Relaxed structures: AlTaO4

In AlTaO4 at 4.5 GPa, every Al atom was replaced by V, Y, La or Lu. Each began in the structure of AlTaO4, and the atoms and the lattice relaxed at 4.5 GPa within its symmetry.

YTaO4 (P-4m2), at 4.5 GPa, relaxed in PBEsol (VASP):
{"group": "P-4m2", "cell": {"a": 3.535, "c": 5.276}, "sites": [["O", "2g", 0, 0.5, 0.3138], ["O", "2g", 0, 0.5, 0.7624], ["Ta", "1c", 0.5, 0.5, 0.5], ["Y", "1a", 0, 0, 0]]}

LaTaO4 (P-4m2), at 4.5 GPa, relaxed in PBEsol (VASP):
{"group": "P-4m2", "cell": {"a": 3.581, "c": 5.615}, "sites": [["La", "1a", 0, 0, 0], ["O", "2g", 0, 0.5, 0.3292], ["O", "2g", 0, 0.5, 0.7487], ["Ta", "1c", 0.5, 0.5, 0.5]]}
